Tetragonal KLaInTaO6 from first principles

This crystal was built from KLaAlTaO6 (P4mm) by replacing Al by In.

The geometry is from PBEsol (420 eV cutoff) under symmetry constraints. Single-point runs followed with the hybrid HSE06 and r2SCAN+rVV10. Values from the machine-learned potential MACE-MPA-0 follow a separate relaxation.

Computing times, on virtual CPUs of a shared Intel Xeon (Granite Rapids) server
Method | k-points | One run
PBEsol | 8×8×4 | 68 s on 1 CPU
r2SCAN+rVV10 | 8×8×4 | 46 s on 1 CPU
HSE06 | 4×4×2 | 2.7 min on 1 CPU
MACE-MPA-0 | n/a | under 1 s on 1 CPU
One run is the wall time to compute the 10-atom cell from scratch, at fixed geometry with those k-points, plus any analysis of its bands, orbitals and charges, which differs between methods.

A machine-learned potential finds that this structure, once disturbed, distorts and gains at least 14 meV per atom.

Tetragonal, P4mm (No. 99), with a = 4.021 Å, c = 8.410 Å
O 2c (0, 1/2, 0.986), 1a (0, 0, 0.228), 2c (0, 1/2, 0.546), 1a (0, 0, 0.767)
In 1a (0, 0, 0.480)
K 1b (1/2, 1/2, 0.241)
La 1b (1/2, 1/2, 0.721)
Ta 1a (0, 0, 0.997)

At 0 K, MACE-MPA-0 finds it unstable, with imaginary vibration at the zone centre (down to 67i cm⁻¹).

Property | Method and value
Band gap (eV) | PBEsol gives 1.58, HSE06 gives 2.89, r2SCAN+rVV10 gives 1.99
Formation energy (eV/atom) | PBEsol gives −2.618
Volume per atom (Å³) | PBEsol gives 13.60, MACE-MPA-0 gives 14.08

In PBEsol the gap is indirect; the valence edge is mainly O p; the conduction edge is mainly Ta d.